Relaxed structures: LiLa3Ti4O12

One point defect at a time was put into LiLa3Ti4O12: O vacancy (site 8 of 8); La vacancy (11-fold site). The perfect cell has 40 atoms. Its lattice was held, and the atoms relaxed.

LiLa3Ti4O12 (Cm), relaxed in r2SCAN:
{"group": "Cm", "cell": {"a": 7.807, "b": 7.734, "c": 7.841, "beta": 90.65}, "sites": [["La", "2a", 0.4129, 0.5, 0.5605], ["La", "2a", 0.4144, 0, 0.57], ["La", "2a", 0.4326, 0, 0.0739], ["Li", "2a", 0.4878, 0.5, 0.0066], ["O", "2a", 0.1347, 0, 0.7816], ["O", "2a", 0.1583, 0, 0.373], ["O", "2a", 0.1767, 0.5, 0.2901], ["O", "2a", 0.2206, 0.5, 0.8638], ["O", "4b", 0.1607, 0.2022, 0.0723], ["O", "4b", 0.1744, 0.2899, 0.5748], ["O", "4b", 0.4181, 0.2296, 0.3309], ["O", "4b", 0.4248, 0.2019, 0.8212], ["Ti", "4b", 0.1686, 0.2491, 0.3147], ["Ti", "4b", 0.1771, 0.2537, 0.8291]]}

LiLa3Ti4O12 (Cm), relaxed in PBEsol:
{"group": "Cm", "cell": {"a": 7.764, "b": 7.684, "c": 7.793, "beta": 90.68}, "sites": [["La", "2a", 0.4122, 0.5, 0.5597], ["La", "2a", 0.414, 0, 0.5703], ["La", "2a", 0.4321, 0, 0.0747], ["Li", "2a", 0.4834, 0.5, 0.0051], ["O", "2a", 0.1344, 0, 0.7797], ["O", "2a", 0.1576, 0, 0.3743], ["O", "2a", 0.1785, 0.5, 0.2889], ["O", "2a", 0.2235, 0.5, 0.8648], ["O", "4b", 0.1611, 0.2014, 0.0723], ["O", "4b", 0.1743, 0.2909, 0.5748], ["O", "4b", 0.4182, 0.2285, 0.3311], ["O", "4b", 0.4253, 0.2003, 0.8216], ["Ti", "4b", 0.1685, 0.2491, 0.3153], ["Ti", "4b", 0.1774, 0.2536, 0.8289]]}

LiLa3Ti4O12 (Cm), relaxed in r2SCAN+rVV10:
{"group": "Cm", "cell": {"a": 7.786, "b": 7.711, "c": 7.823, "beta": 90.62}, "sites": [["La", "2a", 0.4129, 0.5, 0.561], ["La", "2a", 0.414, 0, 0.5701], ["La", "2a", 0.4327, 0, 0.0743], ["Li", "2a", 0.4842, 0.5, 0.0079], ["O", "2a", 0.1352, 0, 0.7813], ["O", "2a", 0.1575, 0, 0.3729], ["O", "2a", 0.1794, 0.5, 0.2893], ["O", "2a", 0.2217, 0.5, 0.8647], ["O", "4b", 0.1603, 0.2017, 0.0722], ["O", "4b", 0.1743, 0.2897, 0.5746], ["O", "4b", 0.4184, 0.2281, 0.3305], ["O", "4b", 0.425, 0.202, 0.821], ["Ti", "4b", 0.1689, 0.2491, 0.3145], ["Ti", "4b", 0.1771, 0.2534, 0.8292]]}

A neutral O vacancy (site 8 of 8) in LiLa3Ti4O12 (Cm), 40-atom cell, relaxed in r2SCAN:
39
Lattice="0 7.7335 0 7.8073 0 -0.0008 -3.8158 -3.8668 -7.8405" pbc="T T T"
Li -3.565 -3.728 -7.791
O 2.236 0.005 -6.795
O -1.661 3.864 -6.775
Ti -1.304 -1.953 -6.498
Ti 2.586 -1.903 -6.501
O 4.558 -1.572 -6.451
O 4.541 1.555 -6.468
Ti 2.587 1.88 -6.502
Ti -1.315 1.958 -6.511
O 0.663 2.308 -6.475
O 0.657 -2.306 -6.417
O 2.929 3.85 -6.188
O -0.988 -0.001 -6.114
O 2.599 -1.637 -4.509
La 4.626 -0.007 -4.465
O 2.58 1.627 -4.509
O -1.313 2.225 -4.51
La 0.711 3.853 -4.479
O -1.333 5.483 -4.512
La 0.72 -0.01 -4.361
La 4.617 3.855 -4.403
O -1.224 -0.02 -2.87
O 2.68 3.865 -2.936
O 4.568 1.791 -2.619
O 0.662 2.074 -2.599
O 0.651 5.656 -2.573
O 4.575 5.943 -2.559
Ti 2.613 1.94 -2.474
Ti 6.514 1.926 -2.466
Ti 2.618 5.792 -2.465
Ti 6.513 5.78 -2.481
O 2.552 -0.003 -2.29
O 6.455 3.864 -2.272
La 4.429 0.042 -0.589
O 6.545 1.558 -0.568
O 2.667 2.292 -0.57
La 0.557 3.855 -0.593
O 2.646 5.409 -0.57
Li 4.05 3.913 -0.049

A neutral O vacancy (site 8 of 8) in LiLa3Ti4O12 (Cm), 40-atom cell, relaxed in PBEsol:
39
Lattice="0 7.6844 0 7.7642 0 -0.0032 -3.7922 -3.8422 -7.7909" pbc="T T T"
Li -3.558 -3.734 -7.77
O 2.218 0.006 -6.772
O -1.655 3.842 -6.735
Ti -1.296 -1.936 -6.455
Ti 2.578 -1.893 -6.46
Ti -1.305 1.946 -6.467
O 0.654 -2.291 -6.365
O 4.534 -1.55 -6.418
O 4.516 1.543 -6.423
Ti 2.571 1.862 -6.445
O 0.661 2.299 -6.449
O -0.983 0 -6.057
O 2.912 3.826 -6.136
O 2.6 -1.615 -4.48
O 2.559 1.612 -4.484
O -1.293 2.219 -4.479
La 0.72 3.824 -4.456
O -1.333 5.443 -4.474
La 4.612 -0.01 -4.438
La 4.599 3.822 -4.383
La 0.723 -0.018 -4.328
O -1.199 -0.019 -2.859
O 2.683 3.842 -2.932
O 4.542 1.765 -2.614
O 0.658 2.086 -2.573
O 0.649 5.602 -2.567
Ti 2.598 1.931 -2.462
Ti 6.48 1.917 -2.458
Ti 6.477 5.739 -2.488
Ti 2.608 5.758 -2.455
O 4.551 5.928 -2.525
O 2.513 0 -2.268
O 6.392 3.84 -2.237
La 4.391 0.063 -0.588
O 6.499 1.521 -0.566
O 2.664 2.282 -0.566
La 0.559 3.832 -0.592
O 2.618 5.364 -0.566
Li 4.058 3.899 -0.057

A neutral O vacancy (site 8 of 8) in LiLa3Ti4O12 (Cm), 40-atom cell, relaxed in r2SCAN+rVV10:
39
Lattice="0 7.7109 0 7.7863 0 0.0011 -3.8074 -3.8554 -7.8228" pbc="T T T"
Li -3.549 -3.724 -7.796
O 2.226 0.003 -6.784
O -1.66 3.854 -6.764
Ti -1.301 -1.945 -6.481
Ti 2.579 -1.899 -6.485
O 4.528 1.552 -6.455
Ti -1.312 1.95 -6.495
Ti 2.58 1.877 -6.493
O 0.659 2.299 -6.453
O 0.653 -2.296 -6.402
O 4.544 -1.57 -6.427
O 2.917 3.839 -6.175
O -0.992 -0.001 -6.097
O 2.588 -1.635 -4.496
La 4.615 -0.004 -4.454
O 2.577 1.624 -4.497
O -1.313 2.217 -4.498
La 0.711 3.844 -4.468
O -1.325 5.468 -4.497
La 0.717 -0.007 -4.358
La 4.604 3.848 -4.397
O -1.214 -0.019 -2.861
O 2.679 3.854 -2.926
O 4.552 1.776 -2.605
O 0.657 2.08 -2.593
O 0.646 5.628 -2.558
O 4.559 5.937 -2.552
Ti 2.604 1.935 -2.468
Ti 6.493 1.921 -2.458
Ti 2.607 5.775 -2.457
Ti 6.492 5.765 -2.462
O 2.525 -0.003 -2.278
O 6.417 3.853 -2.255
La 4.412 0.041 -0.587
O 6.535 1.55 -0.565
O 2.661 2.29 -0.567
La 0.555 3.839 -0.591
O 2.647 5.39 -0.567
Li 4.058 3.898 -0.071

A neutral La vacancy (11-fold site) in LiLa3Ti4O12 (Cm), 40-atom cell, relaxed in r2SCAN:
39
Lattice="0 7.7335 0 7.8073 0 -0.0008 -3.8158 -3.8668 -7.8405" pbc="T T T"
Li 0.265 0 -7.821
O 2.334 0 -6.765
O -1.59 3.867 -6.757
O 0.674 -2.19 -6.519
Ti 2.547 -1.948 -6.454
O 4.587 -1.559 -6.497
O 4.587 1.559 -6.497
Ti 2.547 1.948 -6.454
O 0.674 2.19 -6.519
Ti -1.286 -1.989 -6.422
Ti -1.286 1.989 -6.422
O 3.007 3.867 -6.246
O -0.966 0 -6.142
O -1.456 -2.129 -4.52
O 2.669 -1.617 -4.538
La 4.623 0 -4.472
O 2.669 1.617 -4.538
O -1.456 2.129 -4.52
La 0.734 0 -4.358
La 4.574 3.867 -4.375
O -1.253 0 -2.898
O 2.714 3.867 -2.813
O 4.568 1.828 -2.572
O 0.664 1.932 -2.553
O 0.664 5.802 -2.553
O 4.568 5.906 -2.572
Ti 6.529 1.948 -2.479
Ti 2.567 1.988 -2.459
Ti 2.567 5.745 -2.459
Ti 6.529 5.785 -2.479
O 2.655 0 -2.333
O 6.486 3.867 -2.252
La 4.432 0 -0.579
O 6.527 1.57 -0.587
O 2.619 2.27 -0.576
La 0.549 3.867 -0.561
O 2.619 5.464 -0.576
O 6.527 6.163 -0.587
Li 0.051 0 -0.145

A neutral La vacancy (11-fold site) in LiLa3Ti4O12 (Cm), 40-atom cell, relaxed in PBEsol:
39
Lattice="0 7.6844 0 7.7642 0 -0.0032 -3.7922 -3.8422 -7.7909" pbc="T T T"
Li 0.289 0 -7.776
O 2.293 0 -6.733
O -1.609 3.842 -6.727
O 0.665 -2.193 -6.474
O 4.554 -1.529 -6.467
O 4.554 1.529 -6.467
O 0.665 2.193 -6.474
Ti -1.278 -1.971 -6.394
Ti 2.541 -1.935 -6.422
Ti 2.541 1.935 -6.422
Ti -1.278 1.971 -6.394
O 3.003 3.842 -6.19
O -0.955 0 -6.082
O -1.468 -2.123 -4.488
O 2.66 -1.593 -4.503
La 4.615 0 -4.455
O 2.66 1.593 -4.503
O -1.468 2.123 -4.488
La 0.75 0 -4.332
La 4.562 3.842 -4.35
O -1.217 0 -2.899
O 2.731 3.842 -2.804
O 4.541 1.779 -2.542
O 0.658 1.947 -2.546
Ti 6.495 1.931 -2.473
Ti 2.56 1.971 -2.454
O 0.658 5.738 -2.546
Ti 2.56 5.714 -2.454
Ti 6.495 5.753 -2.473
O 4.541 5.906 -2.542
O 2.602 0 -2.294
O 6.423 3.842 -2.234
La 4.412 0 -0.581
O 6.49 1.548 -0.582
O 2.598 2.271 -0.566
La 0.548 3.842 -0.576
O 2.598 5.413 -0.566
O 6.49 6.136 -0.582
Li 0.101 0 -0.121

A neutral La vacancy (11-fold site) in LiLa3Ti4O12 (Cm), 40-atom cell, relaxed in r2SCAN+rVV10:
39
Lattice="0 7.7109 0 7.7863 0 0.0011 -3.8074 -3.8554 -7.8228" pbc="T T T"
O -1.61 3.855 -6.752
O 2.31 0 -6.747
O 0.667 -2.193 -6.491
O 4.567 -1.553 -6.478
O 4.567 1.553 -6.478
O 0.667 2.193 -6.491
Ti -1.28 -1.982 -6.415
Ti 2.543 -1.944 -6.442
Ti 2.543 1.944 -6.442
Ti -1.28 1.982 -6.415
O 2.998 3.855 -6.227
O -0.971 0 -6.129
O -1.453 -2.123 -4.507
O 2.662 -1.611 -4.519
La 4.614 0 -4.464
O 2.662 1.611 -4.519
O -1.453 2.123 -4.507
La 0.733 0 -4.361
La 4.566 3.855 -4.37
O -1.24 0 -2.89
O 2.717 3.855 -2.806
O 4.553 1.804 -2.557
O 4.553 5.906 -2.557
O 0.658 1.945 -2.545
Ti 6.511 1.942 -2.474
Ti 2.56 1.98 -2.46
Ti 2.56 5.731 -2.46
O 0.658 5.766 -2.545
Ti 6.511 5.769 -2.474
O 2.622 0 -2.317
O 6.443 3.855 -2.24
La 4.424 0 -0.582
O 6.512 1.565 -0.58
O 2.616 2.268 -0.57
La 0.549 3.855 -0.568
O 2.616 5.443 -0.57
O 6.512 6.145 -0.58
Li 0.095 0 -0.136
Li 4.077 3.855 -0.008
